Relaxed structures: CuSbSeTe

In CuSbSeTe, a fraction x of the Se atoms was replaced by S. Every composition used one cell of 16 atoms with 4 of these sites, and the atoms and the lattice relaxed.

CuSbSeTe (C2/m), relaxed in rev-vdW-DF2 (VASP):
{"group": "C2/m", "cell": {"a": 7.225, "b": 4.178, "c": 13.936, "beta": 99.91}, "sites": [["Cu", "4i", 0.1836, 0.5, 0.0547], ["Sb", "4i", 0.0938, 0, 0.2882], ["Se", "4i", 0.2035, 0, 0.6067], ["Te", "4i", 0.1228, 0.5, 0.8646]]}

CuSbSTe (C2/m), relaxed in rev-vdW-DF2 (VASP):
{"group": "C2/m", "cell": {"a": 7.135, "b": 4.132, "c": 13.51, "beta": 100.18}, "sites": [["Cu", "4i", 0.1821, 0.5, 0.0549], ["S", "4i", 0.2039, 0, 0.6062], ["Sb", "4i", 0.0957, 0, 0.3004], ["Te", "4i", 0.122, 0.5, 0.8586]]}
